Hexagonal ErGdNiSb2 from first principles

The starting structure is that of Er2NiAs2 (P63mc), with the Er on one of its sites replaced by Gd, and As replaced by Sb.

VASP relaxed the atoms and the lattice in PBE+U, with PBE PAW potentials (Ni_pv, Sb, Gd, Er_3), a 520 eV cutoff, Gaussian smearing of 0.1 eV, U = 6 eV on Gd f and 7×7×2 k-points along the computed cell's own vectors. The spins are collinear and spin–orbit coupling is left out, so no moment has an orbital part. An atom's moment is the part within a sphere round it, so the atoms' moments needn't add up to the cell's.

Computing times, on virtual CPUs of a shared server
Method | k-points | Work | Runs | Total CPU time
PBE+U (VASP) | 7×7×2 | 1 cell of 10 atoms, relaxed | 5 | 59 h
A total includes any relaxation, mostly from another method's geometry, and further runs for band edges, spin states, other properties or references, whose cells and meshes can differ.

The 4f electrons of Er are frozen in the core, as in Er³⁺, so no computed moment includes theirs. By Hund's rules the free ion has 9 μB, from spin and orbit together, and a crystal's field can lower that. The PBE+U formation energy is against the pure elements, each relaxed by the same method, and has no fitted corrections. In a test on known compounds, such values lay typically 0.05 eV per atom from measured enthalpies, and over 0.18 in one case of ten. It doesn't show whether the crystal is stable against other compounds.

The crystal is hexagonal, P63mc (No. 186), with a = 4.426 Å, c = 14.348 Å. These and the sites are of the conventional cell, and the computed one has 10 atoms.

Element | Site | Position | Spin moment in PBE+U, without the 4f electrons of Er (μB)
Ni | 2a | 0, 0, 0.4497 | −0.07
Sb | 2b | 1/3, 2/3, 0.4963 | −0.03
Sb | 2a | 0, 0, 0.2519 | −0.04
Gd | 2b | 1/3, 2/3, 0.1237 | 6.91
Er | 2b | 2/3, 1/3, 0.3627 | −0.02

Net spin moment of the 10-atom cell, without the 4f electrons of Er: PBE+U gives 14.05 μB
Formation energy: PBE+U gives −0.954 eV/atom
Volume: PBE+U gives 24.34 Å³ per atom

In PBE+U the state given has parallel spins, and no gap or one of under 0.1 eV. Its spins started with sizes of 1.5 μB on Ni and 7 μB on Gd. The crystal was first relaxed from a start with the spin of Gd opposed to those of the 3d metals, and one other pattern of signs was then tried at that geometry. That ended with much the same moments as the first. An order that wasn't tried may lie lower. The relaxation kept the symmetry of the atoms and their starting spins. Any distortions of under 0.02 Å were then averaged out.